Tetragonal PdPt5Cu2 from first principles

PdPt5Cu2 was modelled from Pt3Ni (P4/mmm) by replacing Ni by Cu, then replacing 16.7% of the Pt by Pd in an ordered pattern.

How was it computed?
We optimised the atoms and lattice with plane-wave r2SCAN, keeping the symmetry. For comparison we relaxed it with the hybrid HSE06, PBEsol and the machine-learned potential PET-OMat-S.

Computing times, on virtual CPUs of a shared AMD EPYC server
Method | k-points | One run
r2SCAN | 9×9×9 | 59 s on 1 CPU
PBEsol | 9×9×9 | 46 s on 1 CPU
r2SCAN+SOC | 9×9×9 | 98 s on 4 CPUs
HSE06 | 7×7×7 | 56 s on 8 CPUs
PET-OMat-S | n/a | under 1 s on 1 CPU
One run is the wall time to compute the 8-atom cell from scratch, at fixed geometry with those k-points, plus any analysis of its bands, orbitals and charges, which differs between methods.

HSE06 tends to make a metal's bands too wide and its moments too large, so a GGA is often nearer to measurement. The density of states is a broadened average over interpolated bands, and can be 20% or more from the value at the Fermi level itself.

Where are the atoms?
data_PdPt5Cu2
_symmetry_space_group_name_H-M 'I4/mmm'
_symmetry_Int_Tables_number 139
_cell_length_a 3.883
_cell_length_b 3.883
_cell_length_c 15.195
_cell_angle_alpha 90
_cell_angle_beta 90
_cell_angle_gamma 90
loop_
_atom_site_label
_atom_site_fract_x
_atom_site_fract_y
_atom_site_fract_z
Cu1 0 0 0.2503
Pd1 0 0 0
Pt1 0 0 0.5
Pt2 0 0.5 0.1321

What does the calculation predict?
Property | r2SCAN | HSE06 | PBEsol | PET-OMat-S
Formation energy (eV/atom) | −0.091 | −0.111 | −0.070 | −0.090
Volume per atom (Å³) | 14.32 | 14.31 | 14.07 | 14.63
Bulk modulus (GPa) | n/a | n/a | 246 | 203
Density of states within 0.4 eV of E_F (states/eV per atom) | 1.17 | 0.82 | 1.23 | n/a
Shear modulus (GPa) | n/a | n/a | 72 | 61
Debye temperature from elasticity (K) | n/a | n/a | 280 | 258

It has no band gap in r2SCAN, and the states at the Fermi level are mainly Pt d. It has none in HSE06 either.

What is known of its stability?
At 0 K, r2SCAN finds no imaginary vibration at the zone centre, though HSE06 finds it unstable, with imaginary vibration at the zone centre (down to 77i cm⁻¹). Its r2SCAN energy of mixing from Pt3Cu and Pd3Cu in the P4/mmm structure is −18 meV/atom.